Relaxed structures: SnGe7

One point defect at a time was put into SnGe7: Sn vacancy; O interstitial. The perfect cell has 32 atoms. Its lattice was held, and the atoms relaxed.

A neutral O interstitial in SnGe7 (P3m1), 32-atom cell, relaxed in PBEsol (GPAW):
33
Lattice="8.1834 0 0 -4.0917 7.087 0 0 0 13.4259" pbc="T T T"
Ge 4.036 2.342 1.328
Ge -2.106 5.936 1.292
Ge -0.074 2.402 1.39
Ge 1.975 5.88 1.405
Ge 1.974 1.197 2.128
Ge 6.08 1.171 2.138
Ge 4.061 4.711 2.097
Ge -0.086 4.752 2.166
Ge 2 1.207 4.614
Ge 6.097 1.168 4.623
Ge -0.058 4.742 4.635
Ge 4.075 4.704 4.581
Ge -0.059 2.376 5.393
Ge 4.061 2.355 5.394
Ge -2.102 5.936 5.387
Ge 2.038 5.879 5.364
Ge -0.139 2.46 7.846
Ge 2.279 5.748 7.806
Ge -1.692 5.827 7.802
Ge 4.077 2.264 7.852
Ge 0.313 6.985 8.595
Ge 2.02 3.423 8.662
Ge 6.024 3.581 8.652
O -2.562 7.04 8.825
Ge 7.921 0.239 8.856
Sn -0.105 7.059 11.217
Sn 1.998 3.511 11.314
Sn 6.046 3.61 11.298
Sn 7.896 0.077 11.465
Ge 4.053 2.319 12.302
Ge -2.217 5.998 12.258
Ge -0.1 2.457 12.386
Ge 1.835 5.846 12.41
